Relaxed structures: Ba2SrTi3O9

Biaxial strain was applied to Ba2SrTi3O9 in the (001) plane. Positive strain is tensile. The atoms and the rest of the lattice relaxed, so that the only stress is the imposed one.

Ba2SrTi3O9 (P4mm), -0.8% biaxial strain in the (001) plane, relaxed in LDA (VASP):
{"group": "P4mm", "cell": {"a": 3.88, "c": 11.878}, "sites": [["Ba", "1b", 0.5, 0.5, 0.1905], ["Ba", "1b", 0.5, 0.5, 0.5285], ["O", "1a", 0, 0, 0.1846], ["O", "1a", 0, 0, 0.5218], ["O", "1a", 0, 0, 0.8556], ["O", "2c", 0, 0.5, 0.0152], ["O", "2c", 0, 0.5, 0.355], ["O", "2c", 0, 0.5, 0.6943], ["Sr", "1b", 0.5, 0.5, 0.8609], ["Ti", "1a", 0, 0, 0.0252], ["Ti", "1a", 0, 0, 0.3631], ["Ti", "1a", 0, 0, 0.7004]]}

Ba2SrTi3O9 (P4mm), +0.8% biaxial strain in the (001) plane, relaxed in LDA (VASP):
{"group": "P4mm", "cell": {"a": 3.943, "c": 11.691}, "sites": [["Ba", "1b", 0.5, 0.5, 0.1892], ["Ba", "1b", 0.5, 0.5, 0.5269], ["O", "1a", 0, 0, 0.1877], ["O", "1a", 0, 0, 0.5243], ["O", "1a", 0, 0, 0.8567], ["O", "2c", 0, 0.5, 0.0171], ["O", "2c", 0, 0.5, 0.3566], ["O", "2c", 0, 0.5, 0.6959], ["Sr", "1b", 0.5, 0.5, 0.8584], ["Ti", "1a", 0, 0, 0.0221], ["Ti", "1a", 0, 0, 0.3593], ["Ti", "1a", 0, 0, 0.6962]]}

Ba2SrTi3O9 (P4mm), +1.6% biaxial strain in the (001) plane, relaxed in LDA (VASP):
{"group": "P4mm", "cell": {"a": 3.974, "c": 11.627}, "sites": [["Ba", "1b", 0.5, 0.5, 0.1886], ["Ba", "1b", 0.5, 0.5, 0.5262], ["O", "1a", 0, 0, 0.189], ["O", "1a", 0, 0, 0.5254], ["O", "1a", 0, 0, 0.8572], ["O", "2c", 0, 0.5, 0.0179], ["O", "2c", 0, 0.5, 0.3572], ["O", "2c", 0, 0.5, 0.6965], ["Sr", "1b", 0.5, 0.5, 0.8575], ["Ti", "1a", 0, 0, 0.0207], ["Ti", "1a", 0, 0, 0.3576], ["Ti", "1a", 0, 0, 0.6944]]}

Ba2SrTi3O9 (P4mm), +1.6% biaxial strain in the (001) plane, other dimensions held, relaxed in LDA (VASP):
{"group": "P4mm", "cell": {"a": 3.974, "c": 11.776}, "sites": [["Ba", "1b", 0.5, 0.5, 0.1901], ["Ba", "1b", 0.5, 0.5, 0.5278], ["O", "1a", 0, 0, 0.1857], ["O", "1a", 0, 0, 0.5225], ["O", "1a", 0, 0, 0.8558], ["O", "2c", 0, 0.5, 0.0162], ["O", "2c", 0, 0.5, 0.3558], ["O", "2c", 0, 0.5, 0.6949], ["Sr", "1b", 0.5, 0.5, 0.8601], ["Ti", "1a", 0, 0, 0.0241], ["Ti", "1a", 0, 0, 0.3616], ["Ti", "1a", 0, 0, 0.6986]]}
